Relaxed structures: Pd6CoAl2

In Pd6CoAl2, a fraction x of the Pd atoms was replaced by Pt. Every composition used one cell of 9 atoms with 6 of these sites, and the atoms and the lattice relaxed.

Pd4Pt2CoAl2 (Cm), spin-polarized, relaxed in PBEsol (VASP):
{"group": "Cm", "cell": {"a": 10.664, "b": 3.947, "c": 7.99, "beta": 131.79}, "sites": [["Al", "2a", 0.1573, 0.5, 0.3162], ["Al", "2a", 0.3414, 0, 0.6839], ["Co", "2a", 0.0015, 0, 0.0002], ["Pd", "2a", 0.013, 0, 0.3337], ["Pd", "2a", 0.3227, 0, 0.3389], ["Pd", "2a", 0.3398, 0, 0.0007], ["Pd", "2a", 0.4866, 0.5, 0.6625], ["Pt", "2a", 0.156, 0.5, 0.9993], ["Pt", "2a", 0.1816, 0.5, 0.6647]]}

Pd3Pt3CoAl2 (Cm), spin-polarized, relaxed in PBEsol (VASP):
{"group": "Cm", "cell": {"a": 10.845, "b": 3.923, "c": 8.012, "beta": 132.51}, "sites": [["Al", "2a", 0.1575, 0.5, 0.3164], ["Al", "2a", 0.342, 0, 0.6837], ["Co", "2a", 0.0008, 0, 0.9997], ["Pd", "2a", 0.01, 0, 0.3325], ["Pd", "2a", 0.3404, 0, 0.0009], ["Pd", "2a", 0.4902, 0.5, 0.6656], ["Pt", "2a", 0.1569, 0.5, 0.9991], ["Pt", "2a", 0.181, 0.5, 0.6633], ["Pt", "2a", 0.3211, 0, 0.3388]]}

PdPt5CoAl2 (Fmm2), spin-polarized, relaxed in PBEsol (VASP):
{"group": "Fmm2", "cell": {"a": 3.899, "b": 11.702, "c": 11.078}, "sites": [["Al", "8c", 0, 0.1577, 0.5002], ["Co", "4a", 0, 0, 0.9995], ["Pd", "4a", 0, 0, 0.6605], ["Pt", "4a", 0, 0, 0.3419], ["Pt", "8c", 0, 0.1669, 0.1535], ["Pt", "8c", 0, 0.1678, 0.8454]]}

Pt6CoAl2 (Fmmm), spin-polarized, relaxed in PBEsol (VASP):
{"group": "Fmmm", "cell": {"a": 3.882, "b": 11.163, "c": 11.695}, "sites": [["Al", "8i", 0, 0, 0.3428], ["Co", "4a", 0, 0, 0], ["Pt", "8h", 0, 0.1594, 0.5], ["Pt", "16m", 0, 0.1539, 0.1676]]}
